Tetragonal SrCaO2 from first principles

This crystal was derived from SrCaO2 (R-3m) by relaxing it anew from a structure of space group I41/amd.

r2SCAN: meta-GGA DFT (VASP), gave the structure
G0W0@r2SCAN: many-body GW (VASP), at the r2SCAN geometry

Computing times, on virtual CPUs of a shared AMD EPYC server
Method | k-points | One run
r2SCAN (VASP) | 7×7×7 | not given
revTPSS (VASP) | 7×7×7 | not given
mTASK (VASP) | 7×7×7 | not given
HSE06 (Quantum ESPRESSO) | 4×4×4 | 29 min on 16 CPUs
HSE12 (VASP) | 4×4×4 | not given
G0W0@r2SCAN (VASP) | 4×4×4 | not given
evGW@r2SCAN (VASP) | 3×3×3 | not given
RPA@r2SCAN (VASP) | n/a | not given
G0W0+BSE (VASP) | 5×5×5 | not given
One run is the wall time to compute the 8-atom cell from scratch, at fixed geometry with those k-points, plus any analysis of its bands, orbitals and charges, which differs between methods. The time of a method with +BSE in its name includes its semilocal bands and screening, but not the run whose gap it borrows. The RPA's time for a cell covers about twenty starts of its program, on the primitive cell and several k-meshes, which count as one run.

The G0W0@r2SCAN gap is rough, as its basis and k-mesh aren't fully converged. For the thermal conductivity, force constants were fitted to randomly displaced supercells, with k-meshes of their own, for the phonons' Boltzmann equation with three-phonon, four-phonon and isotope scattering. The crystal is perfect, ordered and at its 0 K volume, and conduction and scattering by electrons are left out. With r2SCAN or PBEsol, half of about 90 measured crystals came within a fifth and nine in ten within a factor of 2, not counting the softest and most anharmonic, for which no value is given. Heat that tunnels between modes is added, by Wigner's formula. Where no program gave Born charges under r2SCAN, PBEsol's were used, which in eleven tests changed a value by up to 4%. A random alloy can conduct several times less than an ordered one, and tens of times less if its masses differ widely. A learned potential lacks long-range dipole forces, and is typically 10 to 25% from DFT.

The crystal is tetragonal (I41/amd). Its primitive cell in extended XYZ format, in Å:
8
Lattice="-2.5057 2.5057 4.9761 2.5057 -2.5057 4.9761 2.5057 2.5057 -4.9761" pbc="T T T"
O 0 0 7.561
O 0 2.506 4.879
O 0 2.506 0.097
O 0 0 2.391
Ca 0 0 0
Ca 0 2.506 2.488
Sr 2.506 0 2.488
Sr 0 0 4.976

Property | r2SCAN | G0W0@r2SCAN
Band gap (eV) | 3.93 | 5.55
Formation energy (eV/atom) | −3.096 | n/a
Volume per atom (Å³) | 15.62 | n/a
Mean lattice thermal conductivity at 300 K (W/(m K)) | 7.76 | n/a

In r2SCAN the gap is direct; the valence edge is mainly O p; the conduction edge is mainly Ca d and Sr d. evGW@r2SCAN tends to overestimate gaps. The self-consistent evGW@r2SCAN in the program VASP gives a band gap of 6.42 eV. Excitons were added by the Bethe-Salpeter equation (G0W0+BSE, in VASP), on PBEsol bands moved rigidly to the gap of G0W0@r2SCAN. The equation's k-mesh and limited bands can put its refractive index 5% off, or 10% near the absorption edge. Too narrow a borrowed gap puts the excitons too low by as much, and an index too high. In G0W0+BSE, the mean refractive index at 589 nm is 1.97.

At 0 K, r2SCAN finds no imaginary vibration at the zone centre. In r2SCAN another structure, of space group R-3m, lies 6 meV/atom lower. The RPA's numerical error is about 5 meV per atom in a crystal with a clear gap and 15 in one without, or at times three times that, so it doesn't resolve smaller differences. In RPA@r2SCAN (VASP), at the r2SCAN geometry, this crystal's formation energy from the elements is −3.100 eV/atom, and another structure, of space group R-3m, lies 10 meV/atom lower.